Relaxed structures: MgZnO2

Biaxial strain was applied to MgZnO2 in the (0001) plane. Positive strain is tensile. Indices refer to the conventional cell of the ordered crystal (R-3m). On the cubic axes of the simpler crystal in which Mg and Zn aren't told apart, (0001) is of the type {111}. The atoms and the rest of the lattice relaxed, so that the only stress is the imposed one.

MgZnO2 (R-3m), relaxed in r2SCAN+D3(BJ) (VASP):
{"group": "R-3m", "cell": {"a": 2.988, "c": 14.567}, "sites": [["Mg", "3a", 0, 0, 0], ["O", "6c", 0, 0, 0.2527], ["Zn", "3b", 0, 0, 0.5]]}

MgZnO2 (R-3m), +1.5% biaxial strain in the (0001) plane, relaxed in PBEsol (Quantum ESPRESSO):
{"group": "R-3m", "cell": {"a": 3.051, "c": 14.48}, "sites": [["Mg", "3a", 0, 0, 0], ["O", "6c", 0, 0, 0.252], ["Zn", "3b", 0, 0, 0.5]]}

MgZnO2 (R-3m), +1.5% biaxial strain in the (0001) plane, relaxed in LDA (VASP):
{"group": "R-3m", "cell": {"a": 3.018, "c": 14.304}, "sites": [["Mg", "3a", 0, 0, 0], ["O", "6c", 0, 0, 0.2521], ["Zn", "3b", 0, 0, 0.5]]}

MgZnO2 (R-3m), +1.5% biaxial strain in the (0001) plane, relaxed in r2SCAN+D3(BJ) (VASP):
{"group": "R-3m", "cell": {"a": 3.032, "c": 14.439}, "sites": [["Mg", "3a", 0, 0, 0], ["O", "6c", 0, 0, 0.2525], ["Zn", "3b", 0, 0, 0.5]]}

MgZnO2 (R-3m), +1.5% biaxial strain in the (0001) plane, relaxed in PBE+D3(BJ) (SIESTA):
{"group": "R-3m", "cell": {"a": 3.063, "c": 14.542}, "sites": [["Mg", "3a", 0, 0, 0], ["O", "6c", 0, 0, 0.2522], ["Zn", "3b", 0, 0, 0.5]]}

MgZnO2 (R-3m), +3% biaxial strain in the (0001) plane, relaxed in PBEsol (Quantum ESPRESSO):
{"group": "R-3m", "cell": {"a": 3.096, "c": 14.347}, "sites": [["Mg", "3a", 0, 0, 0], ["O", "6c", 0, 0, 0.2518], ["Zn", "3b", 0, 0, 0.5]]}

MgZnO2 (R-3m), +3% biaxial strain in the (0001) plane, relaxed in LDA (VASP):
{"group": "R-3m", "cell": {"a": 3.063, "c": 14.163}, "sites": [["Mg", "3a", 0, 0, 0], ["O", "6c", 0, 0, 0.2518], ["Zn", "3b", 0, 0, 0.5]]}

MgZnO2 (R-3m), +3% biaxial strain in the (0001) plane, relaxed in r2SCAN+D3(BJ) (VASP):
{"group": "R-3m", "cell": {"a": 3.077, "c": 14.312}, "sites": [["Mg", "3a", 0, 0, 0], ["O", "6c", 0, 0, 0.2523], ["Zn", "3b", 0, 0, 0.5]]}

MgZnO2 (R-3m), +3% biaxial strain in the (0001) plane, relaxed in PBE+D3(BJ) (SIESTA):
{"group": "R-3m", "cell": {"a": 3.109, "c": 14.407}, "sites": [["Mg", "3a", 0, 0, 0], ["O", "6c", 0, 0, 0.252], ["Zn", "3b", 0, 0, 0.5]]}

MgZnO2 (R-3m), +4.5% biaxial strain in the (0001) plane, relaxed in PBEsol (Quantum ESPRESSO):
{"group": "R-3m", "cell": {"a": 3.141, "c": 14.213}, "sites": [["Mg", "3a", 0, 0, 0], ["O", "6c", 0, 0, 0.2516], ["Zn", "3b", 0, 0, 0.5]]}

MgZnO2 (R-3m), +4.5% biaxial strain in the (0001) plane, relaxed in LDA (VASP):
{"group": "R-3m", "cell": {"a": 3.107, "c": 14.024}, "sites": [["Mg", "3a", 0, 0, 0], ["O", "6c", 0, 0, 0.2516], ["Zn", "3b", 0, 0, 0.5]]}

MgZnO2 (R-3m), +4.5% biaxial strain in the (0001) plane, relaxed in r2SCAN+D3(BJ) (VASP):
{"group": "R-3m", "cell": {"a": 3.122, "c": 14.184}, "sites": [["Mg", "3a", 0, 0, 0], ["O", "6c", 0, 0, 0.2521], ["Zn", "3b", 0, 0, 0.5]]}

MgZnO2 (R-3m), +4.5% biaxial strain in the (0001) plane, relaxed in PBE+D3(BJ) (SIESTA):
{"group": "R-3m", "cell": {"a": 3.154, "c": 14.273}, "sites": [["Mg", "3a", 0, 0, 0], ["O", "6c", 0, 0, 0.2517], ["Zn", "3b", 0, 0, 0.5]]}

MgZnO2 (R-3m), +4.5% biaxial strain in the (0001) plane, other dimensions held, relaxed in PBEsol (Quantum ESPRESSO):
{"group": "R-3m", "cell": {"a": 3.141, "c": 14.615}, "sites": [["Mg", "3a", 0, 0, 0], ["O", "6c", 0, 0, 0.2516], ["Zn", "3b", 0, 0, 0.5]]}

MgZnO2 (R-3m), +4.5% biaxial strain in the (0001) plane, other dimensions held, relaxed in LDA (VASP):
{"group": "R-3m", "cell": {"a": 3.107, "c": 14.445}, "sites": [["Mg", "3a", 0, 0, 0], ["O", "6c", 0, 0, 0.2516], ["Zn", "3b", 0, 0, 0.5]]}

MgZnO2 (R-3m), +4.5% biaxial strain in the (0001) plane, other dimensions held, relaxed in r2SCAN+D3(BJ) (VASP):
{"group": "R-3m", "cell": {"a": 3.122, "c": 14.566}, "sites": [["Mg", "3a", 0, 0, 0], ["O", "6c", 0, 0, 0.2521], ["Zn", "3b", 0, 0, 0.5]]}

MgZnO2 (R-3m), +4.5% biaxial strain in the (0001) plane, other dimensions held, relaxed in PBE+D3(BJ) (SIESTA):
{"group": "R-3m", "cell": {"a": 3.154, "c": 14.671}, "sites": [["Mg", "3a", 0, 0, 0], ["O", "6c", 0, 0, 0.2518], ["Zn", "3b", 0, 0, 0.5]]}
